Crystal record: Mg3Hg2O5 (Immm)

Mg3Hg2O5 was built from Mg3Zn2O5 (Immm; itself made from MgO by substitution) by replacing Zn by Hg. Relaxed with PBEsol (Quantum ESPRESSO) in place of PBEsol (VASP), this cell has proportions that differ by 2%, so its geometry is uncertain.

r2SCAN: meta-GGA DFT (VASP), gave the structure
HSE06: hybrid DFT (VASP), at the r2SCAN geometry
PBEsol: plane-wave DFT (VASP), relaxed for itself
PET-OMAD-S: machine-learned potential, relaxed for itself

Computing times, on virtual CPUs of a shared Intel Xeon server
Method | k-points | One run
r2SCAN (VASP) | 11×11×11 | 3.2 min on 12 CPUs
PBEsol (VASP) | 11×11×11 | 4.2 min on 2 CPUs
revTPSS (VASP) | 11×11×11 | 9.9 min on 4 CPUs
HSE06 (VASP) | 6×6×6 | 60 min on 16 CPUs
PET-OMAD-S | n/a | under 1 s on 1 CPU
One run is the wall time to compute the 10-atom cell from scratch, at fixed geometry with those k-points, plus any analysis of its bands, orbitals and charges, which differs between methods.

Spin-orbit coupling is left out of the properties listed below, though the crystal holds Hg. The density of states is a broadened average over interpolated bands, and can be 20% or more from the value at the Fermi level itself.

The crystal is orthorhombic (Immm). Its primitive cell in extended XYZ format, in Å:
10
Lattice="-3.1362 0 0 0 4.1719 0 1.5681 -2.086 -8.9731" pbc="T T T"
O -1.568 0 -6.017
O 0 2.086 -2.956
O -1.568 0 -1.402
O 0 2.086 0
O 0 2.086 -7.571
Mg -1.568 2.086 -1.47
Mg 0 0 0
Mg 0 0 -7.503
Hg -1.568 2.086 -5.62
Hg 0 0 -3.353

Property | Method and value
Band gap (eV) | r2SCAN gives 0.11, HSE06 gives 0.76, PBEsol gives 0.00
Formation energy (eV/atom) | r2SCAN gives −1.847, PBEsol gives −1.721
Volume per atom (Å³) | r2SCAN gives 11.74, PBEsol gives 11.64, PET-OMAD-S gives 11.49
Density of states at E_F (states/eV per atom) | PBEsol gives 0.12
Highest phonon at Γ (cm⁻¹) | PBEsol gives 583, PET-OMAD-S gives 569

At 0 K, PBEsol finds it unstable against strain.